Relaxed structures: NbN

Superlattices of NbN and TaN were built with (11-20) interfaces. Each has n planes of Nb and then n of Ta, and n was varied. Each stands free: its atoms and lattice relaxed, so the two kinds of layer share one in-plane lattice. The two pure crystals are given unstrained, in the same structure.

NbN (P63/mmc), relaxed in r2SCAN:
{"group": "P6_3/mmc", "cell": {"a": 2.97, "c": 5.581}, "sites": [["N", "2a", 0, 0, 0], ["Nb", "2c", "1/3", "2/3", 0.25]]}

NbN (P63/mmc), relaxed in HISS:
{"group": "P6_3/mmc", "cell": {"a": 2.94, "c": 5.54}, "sites": [["N", "2a", 0, 0, 0], ["Nb", "2c", "1/3", "2/3", 0.25]]}

NbN (P63/mmc), relaxed in HSE06:
{"group": "P6_3/mmc", "cell": {"a": 2.951, "c": 5.541}, "sites": [["N", "2a", 0, 0, 0], ["Nb", "2c", "1/3", "2/3", 0.25]]}

TaNbN2 (Pmma), 1 + 1 superlattice, relaxed in r2SCAN:
{"group": "Pmma", "cell": {"a": 5.602, "b": 2.959, "c": 5.127}, "sites": [["N", "2a", 0, 0, 0], ["N", "2d", 0, 0.5, 0.5], ["Nb", "2f", 0.25, 0.5, 0.8345], ["Ta", "2e", 0.25, 0, 0.3317]]}

TaNbN2 (Pmma), 1 + 1 superlattice, relaxed in PBEsol:
{"group": "Pmma", "cell": {"a": 5.534, "b": 2.951, "c": 5.112}, "sites": [["N", "2a", 0, 0, 0], ["N", "2d", 0, 0.5, 0.5], ["Nb", "2f", 0.25, 0.5, 0.8345], ["Ta", "2e", 0.25, 0, 0.3318]]}

TaNbN2 (Pmma), 1 + 1 superlattice, relaxed in HISS:
{"group": "Pmma", "cell": {"a": 5.571, "b": 2.935, "c": 5.082}, "sites": [["N", "2a", 0, 0, 0], ["N", "2d", 0, 0.5, 0.5], ["Nb", "2f", 0.25, 0.5, 0.8347], ["Ta", "2e", 0.25, 0, 0.3316]]}

TaNbN2 (Pmma), 1 + 1 superlattice, relaxed in HSE06:
{"group": "Pmma", "cell": {"a": 5.573, "b": 2.947, "c": 5.101}, "sites": [["N", "2a", 0, 0, 0], ["N", "2d", 0, 0.5, 0.5], ["Nb", "2f", 0.25, 0.5, 0.8346], ["Ta", "2e", 0.25, 0, 0.3317]]}

TaNbN2 (Pbcm), 2 + 2 superlattice, relaxed in PBEsol:
{"group": "Pbcm", "cell": {"a": 5.904, "b": 5.113, "c": 5.533}, "sites": [["N", "4c", 0.1289, 0.75, 0], ["N", "4c", 0.3788, 0.25, 0], ["Nb", "4d", 0.1245, 0.0838, 0.25], ["Ta", "4d", 0.3743, 0.583, 0.25]]}

TaNbN2 (Pbcm), 2 + 2 superlattice, relaxed in HISS:
{"group": "Pbcm", "cell": {"a": 5.874, "b": 5.083, "c": 5.569}, "sites": [["N", "4c", 0.129, 0.75, 0], ["N", "4c", 0.379, 0.25, 0], ["Nb", "4d", 0.1247, 0.0832, 0.25], ["Ta", "4d", 0.3744, 0.5836, 0.25]]}

TaNbN2 (Pbcm), 2 + 2 superlattice, relaxed in HSE06:
{"group": "Pbcm", "cell": {"a": 5.898, "b": 5.1, "c": 5.572}, "sites": [["N", "4c", 0.1288, 0.75, 0], ["N", "4c", 0.3787, 0.25, 0], ["Nb", "4d", 0.1246, 0.0836, 0.25], ["Ta", "4d", 0.3744, 0.5836, 0.25]]}

TaNbN2 (Pmma), 3 + 3 superlattice, relaxed in r2SCAN:
{"group": "Pmma", "cell": {"a": 5.607, "b": 8.878, "c": 5.125}, "sites": [["N", "2a", 0, 0, 0], ["N", "2d", 0, 0.5, 0.5], ["N", "4g", 0, 0.3361, 0], ["N", "4h", 0, 0.1696, 0.5], ["Nb", "2e", 0.25, 0, 0.3328], ["Nb", "4k", 0.25, 0.1665, 0.8338], ["Ta", "2f", 0.25, 0.5, 0.8343], ["Ta", "4k", 0.25, 0.3332, 0.3332]]}

TaNbN2 (Pmma), 3 + 3 superlattice, relaxed in PBEsol:
{"group": "Pmma", "cell": {"a": 5.534, "b": 8.854, "c": 5.113}, "sites": [["N", "2a", 0, 0, 0], ["N", "2d", 0, 0.5, 0.5], ["N", "4g", 0, 0.3355, 0], ["N", "4h", 0, 0.169, 0.5], ["Nb", "2e", 0.25, 0, 0.3328], ["Nb", "4k", 0.25, 0.1663, 0.8338], ["Ta", "2f", 0.25, 0.5, 0.8339], ["Ta", "4k", 0.25, 0.333, 0.3329]]}

TaNbN2 (Pmma), 3 + 3 superlattice, relaxed in HISS:
{"group": "Pmma", "cell": {"a": 5.569, "b": 8.808, "c": 5.083}, "sites": [["N", "2a", 0, 0, 0], ["N", "2d", 0, 0.5, 0.5], ["N", "4g", 0, 0.3355, 0], ["N", "4h", 0, 0.1691, 0.5], ["Nb", "2e", 0.25, 0, 0.3323], ["Nb", "4k", 0.25, 0.1663, 0.8335], ["Ta", "2f", 0.25, 0.5, 0.8347], ["Ta", "4k", 0.25, 0.333, 0.3332]]}

TaNbN2 (Pmma), 3 + 3 superlattice, relaxed in HSE06:
{"group": "Pmma", "cell": {"a": 5.573, "b": 8.841, "c": 5.102}, "sites": [["N", "2a", 0, 0, 0], ["N", "2d", 0, 0.5, 0.5], ["N", "4g", 0, 0.3354, 0], ["N", "4h", 0, 0.1689, 0.5], ["Nb", "2e", 0.25, 0, 0.3326], ["Nb", "4k", 0.25, 0.1662, 0.8337], ["Ta", "2f", 0.25, 0.5, 0.8345], ["Ta", "4k", 0.25, 0.3329, 0.3332]]}

TaN (P63/mmc), relaxed in r2SCAN:
{"group": "P6_3/mmc", "cell": {"a": 2.948, "c": 5.63}, "sites": [["N", "2a", 0, 0, 0], ["Ta", "2c", "1/3", "2/3", 0.25]]}

TaN (P63/mmc), relaxed in HISS:
{"group": "P6_3/mmc", "cell": {"a": 2.928, "c": 5.604}, "sites": [["N", "2a", 0, 0, 0], ["Ta", "2c", "1/3", "2/3", 0.25]]}

TaN (P63/mmc), relaxed in HSE06:
{"group": "P6_3/mmc", "cell": {"a": 2.94, "c": 5.609}, "sites": [["N", "2a", 0, 0, 0], ["Ta", "2c", "1/3", "2/3", 0.25]]}
